Relaxed structures: BiSbS3

In a sheet of BiSbS3, a fraction x of the S atoms was replaced by Se. Every composition used one cell of 15 atoms with 9 of these sites, and the atoms and the in-plane lattice relaxed.

A sheet of BiSbS3, relaxed in PBE (VASP):
15
Lattice="6.9185 0.0027 0 -3.4541 5.9945 0 0 0 19.5199" pbc="T T F"
S 2.188 0.004 6.471
S -1.09 1.897 6.471
S 2.37 4.103 6.477
Sb 0.003 0.006 7.855
Bi 3.464 2.01 7.952
Bi 0.01 4.005 7.952
S 1.201 2.079 9.791
S 4.596 3.952 9.795
S 1.128 5.956 9.795
Sb 5.764 1.997 11.649
Bi 2.309 3.997 11.586
Sb -1.15 5.99 11.649
S 3.528 1.877 13.041
S -0.136 3.994 13.041
S 0.066 0.114 13.054

A sheet of BiSbSeS2, relaxed in PBE (VASP):
15
Lattice="7.0066 -0.0151 0 -3.5136 6.0539 0 0 0 19.6853" pbc="T T F"
Se -1.129 1.953 6.357
S 2.421 4.095 6.547
S -1.312 6.024 6.547
Sb -3.494 6.043 7.912
Bi 3.464 1.985 8
Bi 0.044 4.018 8.006
S 1.18 2.084 9.841
Se 4.654 4.006 9.868
S 1.152 6.019 9.919
Bi 2.272 4.031 11.696
Sb 2.381 0.013 11.768
Sb 5.814 1.995 11.754
S 3.589 1.918 13.135
S -0.159 4.062 13.134
Se 0.061 0.08 13.331

A sheet of Bi3Sb3Se5S4, relaxed in PBE (VASP):
15
Lattice="7.066 0.0018 0 -3.5287 6.08 0 0 0 19.7424" pbc="T T F"
Se 5.906 1.957 6.413
Se -1.293 6.045 6.417
S 2.424 4.145 6.606
Bi 0.055 4.049 8.046
Sb 3.497 6.066 7.955
Bi 3.511 1.998 8.051
S 1.222 2.079 9.922
Se 4.704 4.05 9.907
S 1.152 6.067 9.881
Bi 2.312 4.049 11.717
Sb 2.379 0.006 11.768
Sb -1.143 2.039 11.774
S -0.133 4.052 13.134
Se 0.088 0.084 13.332
Se 3.618 1.968 13.323

A sheet of Bi3Sb3Se8S, relaxed in PBE (VASP):
15
Lattice="7.1178 -0.006 0 -3.5612 6.1812 0 0 0 19.8518" pbc="T T F"
Se 2.289 0.021 6.472
Se -1.125 1.956 6.472
Se 2.385 4.202 6.472
Sb 3.563 6.161 7.995
Bi 3.57 2.098 8.078
Bi -0.032 4.128 8.077
Se 1.195 2.08 9.958
S 4.726 4.071 9.962
Se 1.177 6.167 9.959
Sb -1.196 2.086 11.843
Bi 2.415 4.113 11.796
Sb -1.19 6.156 11.848
Se 0.042 0.114 13.382
Se 3.596 1.935 13.379
Se -0.081 4.119 13.378

A sheet of BiSbSe3, relaxed in PBE (VASP):
15
Lattice="7.1531 -0.0018 0 -3.5752 6.1955 0 0 0 19.9042" pbc="T T F"
Se 2.287 0 6.47
Se -1.143 1.981 6.47
Se 2.434 4.214 6.467
Sb 3.576 6.191 7.993
Bi 3.575 2.071 8.061
Bi 0.008 4.132 8.061
Se 1.206 2.088 9.985
Se 4.764 4.116 9.986
Se 1.185 6.183 9.986
Sb 5.957 2.067 11.906
Bi 2.382 4.123 11.868
Sb -1.186 6.193 11.906
Se 0.054 0.093 13.433
Se 3.632 1.968 13.436
Se -0.109 4.129 13.436
